Magnetic moments of Sr3PdCrO6 (C2/c)

The starting structure is that of Sr3CuRhO6 (C2/c), with Cu replaced by Cr, and Rh replaced by Pd.

VASP relaxed the atoms and the lattice in PBE+U, with PBE PAW potentials (O, Cr_pv, Sr_sv, Pd), a 520 eV cutoff, Gaussian smearing of 0.05 eV, U = 3.7 eV on Cr d and 4×4×4 k-points along the computed cell's own vectors. r2SCAN was run once at that geometry, with no U, from the same starting spins. Its potential for Cr has the 3p shell in the core. The spins are collinear and spin–orbit coupling is left out, so no moment has an orbital part. An atom's moment is the part within a sphere round it, so the atoms' moments needn't add up to the cell's. In a test, such moments on V to Ni lay typically 0.2 to 0.4 μB from measured ordered moments. In a test, a search of spin orders like the one below ended with antiparallel spins for three in four known antiferromagnets, and with parallel ones for seven in eight ferromagnets.

Computing times, on virtual CPUs of a shared server
Method | k-points | Work | Runs | Total CPU time
PBE+U (VASP) | 4×4×4 | 1 cell of 22 atoms, relaxed | 5 | 2.4 h
r2SCAN (VASP) | 4×4×4 | 1 cell of 22 atoms, fixed geometry | 1 | 58 min
A total includes any relaxation, mostly from another method's geometry, and further runs for band edges, spin states, other properties or references, whose cells and meshes can differ.

The PBE+U formation energy is against the pure elements, each relaxed by the same method but with no U on Cr. It includes the fitted corrections of Wang et al. (2021) that the Materials Project uses: −0.687 eV for each O and −1.999 eV for each Cr. In a test on known compounds, such values lay typically 0.05 eV per atom from measured enthalpies, and over 0.18 in one case of ten. It doesn't show whether the crystal is stable against other compounds.

The crystal is monoclinic (C2/c). Its 22-atom cell in fractional coordinates:
a, b, c = 6.802, 6.802, 6.793 Å; α, β, γ = 91.41°, 91.41°, 92.12°
O 0.7184 0.3978 0.0418
O 0.6022 0.2816 0.4582
O 0.2816 0.6022 0.9582
O 0.3978 0.7184 0.5418
O 0.9332 0.7827 0.0746
O 0.2173 0.0668 0.4254
O 0.0668 0.2173 0.9254
O 0.7827 0.9332 0.5746
O 0.9043 0.5295 0.7149
O 0.4705 0.0957 0.7851
O 0.5295 0.9043 0.2149
O 0.0957 0.4705 0.2851
Cr 0.2907 0.7093 0.25
Cr 0.7093 0.2907 0.75
Sr 0.8952 0.1048 0.25
Sr 0.1048 0.8952 0.75
Sr 0.2415 0.3862 0.623
Sr 0.6138 0.7585 0.877
Sr 0.7585 0.6138 0.377
Sr 0.3862 0.2415 0.123
Pd 0 0.5 0
Pd 0.5 0 0.5

Spin moments in μB, in the same order of atoms:
PBE+U: 0.02 0.02 −0.02 −0.02 0.02 0.02 −0.02 −0.02 0.02 0.02 −0.02 −0.02 3.66 −3.66 0.00 0.00 0.00 0.00 0.00 0.00 0.00 0.00
r2SCAN: 0.01 0.01 −0.01 −0.01 0.03 0.03 −0.03 −0.03 0.01 0.01 −0.01 −0.01 3.60 −3.60 0.00 0.00 −0.01 −0.01 0.01 0.01 0.00 0.00

Net spin moment of the 22-atom cell: PBE+U gives 0.00 μB, r2SCAN gives 0.00 μB
Formation energy: PBE+U gives −2.403 eV/atom
Volume: PBE+U gives 14.27 Å³ per atom

In PBE+U the state given has antiparallel spins that cancel, and a gap at the computed k-points. Its spins started with sizes of 4 μB on Cr. The crystal was first relaxed from a start with parallel spins, and one other pattern of signs was then tried at that geometry. That lay 2 meV per atom of Cr below the first state, so it was relaxed in its turn and is the one given. The first had parallel spins, with a net moment of 8.00 μB for this cell. So small a difference leaves the true order open. The relaxation kept the symmetry of the atoms and their starting spins. Any distortions of under 0.02 Å were then averaged out.